Cubic Mn4Co8SnPb3 from first principles

This crystal was modelled from MnCo2Sn (Fm-3m) by replacing 75% of the Sn by Pb in an ordered pattern.

Structure relaxed by PBEsol in the program VASP. Relaxed separately: r2SCAN+rVV10 (VASP).

Computing times, on virtual CPUs of a shared Intel Xeon server
Method | k-points | One run
PBEsol (VASP) | 5×5×5 | not given
r2SCAN+rVV10 (VASP) | 5×5×5 | not given
PBEsol+DMFT (w2dynamics) | 6×6×6 | 23 min on 8 CPUs
One run is the wall time to compute the 16-atom cell from scratch, at fixed geometry with those k-points, plus any analysis of its bands, orbitals and charges, which differs between methods. DMFT's k-points and times are for primitive cells, which can have fewer atoms, and one run covers its bands and all the iterations of its loop.

The formation energy's elemental references include antiferromagnetic fcc Mn. The orbital moments come from the runs for the magnetic anisotropy, which add spin-orbit coupling to each method's collinear density on a finer k-mesh than the one listed (in the first method, 8×8×8), with the spins along a cube axis. The element is Mn. Such a moment is a mean over its atoms, is positive along an atom's spin, and counts only what lies near the atom, in a way that differs between programs. In tests, PBEsol's were about right for Ni, but 25 to 40% below the measured ones for Fe and Co. The spins were started parallel, and another order may lie lower.

Property | Method and value
Formation energy (eV/atom) | PBEsol gives 0.149, r2SCAN+rVV10 gives 0.060
Spin moment per atom (μB) | PBEsol gives 1.27, r2SCAN+rVV10 gives 1.34
Volume per atom (Å³) | PBEsol gives 13.37, r2SCAN+rVV10 gives 13.62
Orbital moment of the most magnetic element (μB) | PBEsol gives 0.024

It has no band gap in PBEsol, and the states at the Fermi level are mainly Co d and Mn d. Dynamical mean-field theory (PBEsol+DMFT in w2dynamics; U = 7.3 eV and J = 0.88 eV on Co d; U = 6 eV and J = 0.76 eV on Mn d) describes the paramagnet at 600 K. Such results depend on U and J. The paramagnet is a bad metal, in which d electrons of Mn scatter too strongly to form quasiparticles, so it has no mass enhancement. It has unscreened d moments of up to 3.6 μB.

In PBEsol it is unstable against its elements.

The crystal is cubic (Pm-3m). Its primitive cell in POSCAR format:
Mn4Co8SnPb3
1.0
0 5.9802 0
0 0 5.9802
5.9802 0 0
Mn Co Pb Sn
4 8 3 1
Direct
0 0 0
0 0.5 0.5
0.5 0 0.5
0.5 0.5 0
0.2464 0.2464 0.2536
0.2464 0.7536 0.7464
0.7536 0.2464 0.7464
0.7536 0.7536 0.2536
0.7536 0.7536 0.7464
0.7536 0.2464 0.2536
0.2464 0.7536 0.2536
0.2464 0.2464 0.7464
0.5 0.5 0.5
0.5 0 0
0 0.5 0
0 0 0.5